Relaxed structures: Hf4CuP

In Hf4CuP, one Cu atom in 4 was replaced by Ni, Zn or Pd. All runs used one cell of 24 atoms, in which the atoms and the lattice relaxed.

Hf4CuP (P4/mcc), relaxed in HSE06:
{"group": "P4/mcc", "cell": {"a": 6.463, "c": 5.252}, "sites": [["Cu", "2a", 0, 0, 0.25], ["Hf", "8m", 0.1603, 0.3475, 0], ["P", "2c", 0.5, 0.5, 0.25]]}

Ni substituting for Cu in Hf4CuP (P4/mcc), 1 in 4, relaxed in r2SCAN:
{"group": "I422", "cell": {"a": 9.068, "c": 10.504}, "sites": [["Cu", "2b", 0, 0, 0.5], ["Cu", "4e", 0, 0, 0.2485], ["Hf", "16k", 0.0918, 0.25, 0.1242], ["Hf", "16k", 0.0919, 0.2514, 0.6251], ["Ni", "2a", 0, 0, 0], ["P", "4c", 0, 0.5, 0], ["P", "4d", 0, 0.5, 0.25]]}

Ni substituting for Cu in Hf4CuP (P4/mcc), 1 in 4, relaxed in PBEsol:
{"group": "I422", "cell": {"a": 9.01, "c": 10.382}, "sites": [["Cu", "2b", 0, 0, 0.5], ["Cu", "4e", 0, 0, 0.2486], ["Hf", "16k", 0.0917, 0.2506, 0.1243], ["Hf", "16k", 0.092, 0.2518, 0.6251], ["Ni", "2a", 0, 0, 0], ["P", "4c", 0, 0.5, 0], ["P", "4d", 0, 0.5, 0.25]]}

Ni substituting for Cu in Hf4CuP (P4/mcc), 1 in 4, relaxed in HSE06:
{"group": "I422", "cell": {"a": 9.1, "c": 10.54}, "sites": [["Cu", "2b", 0, 0, 0.5], ["Cu", "4e", 0, 0, 0.2478], ["Hf", "16k", 0.0924, 0.2515, 0.1241], ["Hf", "16k", 0.0925, 0.2529, 0.6254], ["Ni", "2a", 0, 0, 0], ["P", "4c", 0, 0.5, 0], ["P", "4d", 0, 0.5, 0.25]]}

Zn substituting for Cu in Hf4CuP (P4/mcc), 1 in 4, relaxed in r2SCAN:
{"group": "I422", "cell": {"a": 9.123, "c": 10.469}, "sites": [["Cu", "2b", 0, 0, 0.5], ["Cu", "4e", 0, 0, 0.2524], ["Hf", "16k", 0.0931, 0.2526, 0.625], ["Hf", "16k", 0.0934, 0.2536, 0.1257], ["P", "4c", 0, 0.5, 0], ["P", "4d", 0, 0.5, 0.25], ["Zn", "2a", 0, 0, 0]]}

Zn substituting for Cu in Hf4CuP (P4/mcc), 1 in 4, relaxed in PBEsol:
{"group": "I422", "cell": {"a": 9.059, "c": 10.359}, "sites": [["Cu", "2b", 0, 0, 0.5], ["Cu", "4e", 0, 0, 0.2526], ["Hf", "16k", 0.093, 0.2532, 0.625], ["Hf", "16k", 0.0932, 0.254, 0.1258], ["P", "4c", 0, 0.5, 0], ["P", "4d", 0, 0.5, 0.25], ["Zn", "2a", 0, 0, 0]]}

Zn substituting for Cu in Hf4CuP (P4/mcc), 1 in 4, relaxed in HSE06:
{"group": "I422", "cell": {"a": 9.18, "c": 10.467}, "sites": [["Cu", "2b", 0, 0, 0.5], ["Cu", "4e", 0, 0, 0.2525], ["Hf", "16k", 0.0941, 0.255, 0.6247], ["Hf", "16k", 0.0942, 0.2554, 0.1251], ["P", "4c", 0, 0.5, 0], ["P", "4d", 0, 0.5, 0.25], ["Zn", "2a", 0, 0, 0]]}

Pd substituting for Cu in Hf4CuP (P4/mcc), 1 in 4, relaxed in r2SCAN:
{"group": "I422", "cell": {"a": 9.113, "c": 10.524}, "sites": [["Cu", "2b", 0, 0, 0.5], ["Cu", "4e", 0, 0, 0.2506], ["Hf", "16k", 0.0923, 0.2515, 0.6257], ["Hf", "16k", 0.093, 0.2542, 0.1271], ["P", "4c", 0, 0.5, 0], ["P", "4d", 0, 0.5, 0.25], ["Pd", "2a", 0, 0, 0]]}

Pd substituting for Cu in Hf4CuP (P4/mcc), 1 in 4, relaxed in PBEsol:
{"group": "I422", "cell": {"a": 9.053, "c": 10.404}, "sites": [["Cu", "2b", 0, 0, 0.5], ["Cu", "4e", 0, 0, 0.2509], ["Hf", "16k", 0.0921, 0.2521, 0.6256], ["Hf", "16k", 0.093, 0.2546, 0.127], ["P", "4c", 0, 0.5, 0], ["P", "4d", 0, 0.5, 0.25], ["Pd", "2a", 0, 0, 0]]}

Pd substituting for Cu in Hf4CuP (P4/mcc), 1 in 4, relaxed in HSE06:
{"group": "I422", "cell": {"a": 9.145, "c": 10.555}, "sites": [["Cu", "2b", 0, 0, 0.5], ["Cu", "4e", 0, 0, 0.25], ["Hf", "16k", 0.0927, 0.2531, 0.6262], ["Hf", "16k", 0.0935, 0.2553, 0.127], ["P", "4c", 0, 0.5, 0], ["P", "4d", 0, 0.5, 0.25], ["Pd", "2a", 0, 0, 0]]}
